Relaxed structures: CdHgSSe

Films of CdHgSSe with (11-20) faces were cut to different thicknesses. Each has the bulk's composition, and bare surfaces. Indices refer to the conventional cell of the ordered crystal (R3m). The in-plane lattice was held at the bulk's, and all atoms relaxed.

CdHgSSe (R3m), relaxed in LDA (SIESTA):
{"group": "R3m", "cell": {"a": 4.215, "c": 20.599}, "sites": [["Cd", "3a", 0, 0, 0.9961], ["Hg", "3a", 0, 0, 0.5041], ["S", "3a", 0, 0, 0.8747], ["Se", "3a", 0, 0, 0.375]]}

The (11-20) surface of CdHgSSe (R3m), 4.2 Å film, relaxed in r2SCAN (VASP):
8
Lattice="7.3836 -0.0019 0 -2.4714 6.9768 0 0 0 15.1187" pbc="T T F"
Se 6.008 0.94 6.211
S 1.01 4.533 6.375
Cd -1.016 3.321 7.201
Hg 1.359 6.901 7.226
Hg 2.595 3.413 7.893
Cd -2.252 6.809 7.917
S 2.246 1.044 8.744
Se 4.772 4.429 8.908

The (11-20) surface of CdHgSSe (R3m), 4.2 Å film, relaxed in LDA (SIESTA):
8
Lattice="7.285 -0.0011 0 -2.4376 6.8815 0 0 0 15.1187" pbc="T T F"
Se 5.903 0.985 6.201
S 1.022 4.429 6.335
Cd -1.002 3.331 7.242
Hg 1.342 6.737 7.237
Hg 2.561 3.296 7.882
Cd -2.221 6.772 7.876
S 2.241 0.988 8.784
Se 4.684 4.425 8.917

The (11-20) surface of CdHgSSe (R3m), 6.4 Å film, relaxed in r2SCAN (VASP):
12
Lattice="7.3836 -0.0019 0 -2.4714 6.9768 0 0 0 17.2375" pbc="T T F"
Se 6.201 0.881 6.277
S 1.152 4.389 6.383
Cd -1.071 3.393 6.879
Hg 1.464 6.806 6.926
Cd 7.297 0.168 8.619
S 2.359 0.96 8.619
Hg 2.086 3.57 8.619
Se 4.703 4.469 8.619
Hg 1.464 6.806 10.311
Cd -1.071 3.393 10.359
S 1.152 4.389 10.854
Se 6.201 0.881 10.961

The (11-20) surface of CdHgSSe (R3m), 6.4 Å film, relaxed in LDA (SIESTA):
12
Lattice="7.285 -0.0011 0 -2.4376 6.8815 0 0 0 17.2375" pbc="T T F"
Se 6.122 0.849 6.282
S 1.174 4.318 6.38
Cd -1.014 3.341 6.919
Hg 1.404 6.719 6.995
Cd 7.157 0.179 8.619
S 2.283 0.969 8.619
Hg 2.064 3.55 8.619
Se 4.639 4.411 8.619
Hg 1.404 6.719 10.243
Cd -1.014 3.341 10.319
S 1.174 4.318 10.857
Se 6.122 0.849 10.955

The (11-20) surface of CdHgSSe (R3m), 8.5 Å film, relaxed in r2SCAN (VASP):
16
Lattice="7.3836 -0.0019 0 -2.4714 6.9768 0 0 0 19.3562" pbc="T T F"
Se 6.118 0.891 6.204
S 1.132 4.504 6.339
Cd -0.966 3.339 7.019
Hg 1.441 6.886 7.171
Hg 2.368 3.374 8.156
Cd 7.35 0.068 8.373
Se 4.798 4.411 8.736
S 2.335 0.938 8.801
Se 6.034 0.922 10.62
S 1.1 4.426 10.556
Cd 6.114 3.556 10.983
Hg 1.132 6.862 11.201
Hg 2.677 3.397 12.185
Cd -2.202 6.828 12.337
S 2.368 1.016 13.017
Se 4.883 4.379 13.152

The (11-20) surface of CdHgSSe (R3m), 8.5 Å film, relaxed in LDA (SIESTA):
16
Lattice="7.285 -0.0011 0 -2.4376 6.8815 0 0 0 19.3562" pbc="T T F"
Se 6.049 0.887 6.212
S 1.141 4.374 6.369
Cd -0.949 3.295 7.107
Hg 1.431 6.722 7.18
Cd -0.024 0.093 8.368
Hg 2.275 3.414 8.358
S 2.314 0.917 8.791
Se 4.729 4.379 8.795
Se 5.947 0.938 10.561
S 1.095 4.358 10.565
Cd -1.243 3.534 10.989
Hg 1.056 6.855 10.998
Hg 2.65 3.281 12.176
Cd -2.167 6.736 12.249
S 2.36 0.934 12.988
Se 4.83 4.328 13.145
